Relaxed structures: CrRhNi2

In CrRhNi2, every Rh atom was replaced by Co, Cu, Pd or Ag. Each began in the structure of CrRhNi2, and the atoms and the lattice relaxed within its symmetry.

CrRhNi2 (I-4m2), spin-polarized, relaxed in PBEsol (GPAW):
{"group": "I-4m2", "cell": {"a": 3.575, "c": 7.202}, "sites": [["Cr", "2a", 0, 0, 0], ["Ni", "2b", 0, 0, 0.5], ["Ni", "2d", 0, 0.5, 0.75], ["Rh", "2c", 0, 0.5, 0.25]]}

CrCoNi2 (C222), held on the lattice of CrRhNi2, spin-polarized, relaxed in PBEsol (GPAW):
{"group": "C222", "cell": {"a": 5.056, "b": 7.202, "c": 5.056}, "sites": [["Co", "4k", 0.25, 0.25, 0.2494], ["Cr", "2a", 0, 0, 0], ["Cr", "2c", 0, 0.5, 0.5], ["Ni", "2b", 0, 0.5, 0], ["Ni", "2d", 0, 0, 0.5], ["Ni", "4k", 0.25, 0.25, 0.7531]]}
